Relaxed structures: PbTiO3

Biaxial strain was applied to PbTiO3 in the (001) plane. Positive strain is tensile. The atoms and the rest of the lattice relaxed, so that the only stress is the imposed one.

PbTiO3 (P4mm), -1% biaxial strain in the (001) plane, relaxed in PBEsol (VASP):
{"group": "Pm", "cell": {"a": 3.83, "b": 3.83, "c": 4.367, "beta": 90.01}, "sites": [["O", "1a", 0.5, 0, 0.4918], ["O", "1b", 0.5001, 0.5, 0.9911], ["O", "1b", 0, 0.5, 0.4918], ["Pb", "1a", 0.9999, 0, 0.128], ["Ti", "1b", 0.5, 0.5, 0.5875]]}

PbTiO3 (P4mm), +2% biaxial strain in the (001) plane, other dimensions held, relaxed in PBEsol (VASP):
{"group": "P4mm", "cell": {"a": 3.946, "c": 4.227}, "sites": [["O", "1b", 0.5, 0.5, 0.9942], ["O", "2c", 0, 0.5, 0.494], ["Pb", "1a", 0, 0, 0.1298], ["Ti", "1b", 0.5, 0.5, 0.5781]]}
